Relaxed structures: Ge7Si

Biaxial strain was applied to Ge7Si in the (0001) plane. Positive strain is tensile. The atoms and the rest of the lattice relaxed, so that the only stress is the imposed one.

Ge7Si (P3m1), -1% biaxial strain in the (0001) plane, relaxed in PBE (GPAW):
{"group": "P3m1", "cell": {"a": 4.003, "c": 13.301}, "sites": [["Ge", "1a", 0, 0, 0.0939], ["Ge", "1a", 0, 0, 0.5893], ["Ge", "1a", 0, 0, 0.9072], ["Ge", "1b", "1/3", "2/3", 0.6542], ["Ge", "1b", "1/3", "2/3", 0.8424], ["Ge", "1c", "2/3", "1/3", 0.1585], ["Ge", "1c", "2/3", "1/3", 0.3473], ["Si", "1a", 0, 0, 0.4071]]}

Ge7Si (P3m1), -0.5% biaxial strain in the (0001) plane, relaxed in PBE (GPAW):
{"group": "P3m1", "cell": {"a": 4.023, "c": 13.277}, "sites": [["Ge", "1a", 0, 0, 0.0942], ["Ge", "1a", 0, 0, 0.5895], ["Ge", "1a", 0, 0, 0.907], ["Ge", "1b", "1/3", "2/3", 0.6539], ["Ge", "1b", "1/3", "2/3", 0.8427], ["Ge", "1c", "2/3", "1/3", 0.1583], ["Ge", "1c", "2/3", "1/3", 0.3476], ["Si", "1a", 0, 0, 0.4069]]}

Ge7Si (P3m1), +0.5% biaxial strain in the (0001) plane, relaxed in PBE (GPAW):
{"group": "P3m1", "cell": {"a": 4.064, "c": 13.233}, "sites": [["Ge", "1a", 0, 0, 0.0945], ["Ge", "1a", 0, 0, 0.5899], ["Ge", "1a", 0, 0, 0.9065], ["Ge", "1b", "1/3", "2/3", 0.6535], ["Ge", "1b", "1/3", "2/3", 0.8431], ["Ge", "1c", "2/3", "1/3", 0.1578], ["Ge", "1c", "2/3", "1/3", 0.348], ["Si", "1a", 0, 0, 0.4066]]}

Ge7Si (P3m1), +1% biaxial strain in the (0001) plane, relaxed in PBE (GPAW):
{"group": "P3m1", "cell": {"a": 4.084, "c": 13.212}, "sites": [["Ge", "1a", 0, 0, 0.0948], ["Ge", "1a", 0, 0, 0.59], ["Ge", "1a", 0, 0, 0.9063], ["Ge", "1b", "1/3", "2/3", 0.6533], ["Ge", "1b", "1/3", "2/3", 0.8434], ["Ge", "1c", "2/3", "1/3", 0.1576], ["Ge", "1c", "2/3", "1/3", 0.3482], ["Si", "1a", 0, 0, 0.4063]]}

Ge7Si (P3m1), +1% biaxial strain in the (0001) plane, other dimensions held, relaxed in PBE (GPAW):
{"group": "P3m1", "cell": {"a": 4.084, "c": 13.253}, "sites": [["Ge", "1a", 0, 0, 0.0946], ["Ge", "1a", 0, 0, 0.59], ["Ge", "1a", 0, 0, 0.9064], ["Ge", "1b", "1/3", "2/3", 0.6534], ["Ge", "1b", "1/3", "2/3", 0.8433], ["Ge", "1c", "2/3", "1/3", 0.1578], ["Ge", "1c", "2/3", "1/3", 0.3481], ["Si", "1a", 0, 0, 0.4065]]}
